Relaxed structures: Ca2NiO4

In Ca2NiO4, a fraction x of the Ni atoms was replaced by Pd. Every composition used one cell of 14 atoms with 2 of these sites, and the atoms and the lattice relaxed.

Ca2NiO4 (Fd-3m), spin-polarized, relaxed in r2SCAN (VASP):
{"group": "Fd-3m", "origin": 2, "cell": {"a": 9.068}, "sites": [["Ca", "16c", 0, 0, 0], ["Ni", "8b", 0.125, 0.125, 0.625], ["O", "32e", 0.0076, 0.0076, 0.7424]]}

Ca2NiO4 (Fd-3m), spin-polarized, relaxed in PBEsol (VASP):
{"group": "Fd-3m", "origin": 2, "cell": {"a": 9.025}, "sites": [["Ca", "16c", 0, 0, 0], ["Ni", "8b", 0.125, 0.125, 0.625], ["O", "32e", 0.0072, 0.0072, 0.7428]]}

Ca2NiO4 (Fd-3m), spin-polarized, relaxed in N12 (VASP):
{"group": "Fd-3m", "origin": 2, "cell": {"a": 9.013}, "sites": [["Ca", "16c", 0, 0, 0], ["Ni", "8b", 0.125, 0.125, 0.625], ["O", "32e", 0.0064, 0.0064, 0.7436]]}

Ca2PdO4 (Fd-3m), relaxed in PBEsol (VASP):
{"group": "Fd-3m", "origin": 2, "cell": {"a": 9.227}, "sites": [["Ca", "16c", 0, 0, 0], ["O", "32e", 0.001, 0.001, 0.749], ["Pd", "8b", 0.125, 0.125, 0.625]]}

Ca2PdO4 (Fd-3m), relaxed in N12 (VASP):
{"group": "Fd-3m", "origin": 2, "cell": {"a": 9.212}, "sites": [["Ca", "16c", 0, 0, 0], ["O", "32e", 0.0005, 0.0005, 0.7495], ["Pd", "8b", 0.125, 0.125, 0.625]]}
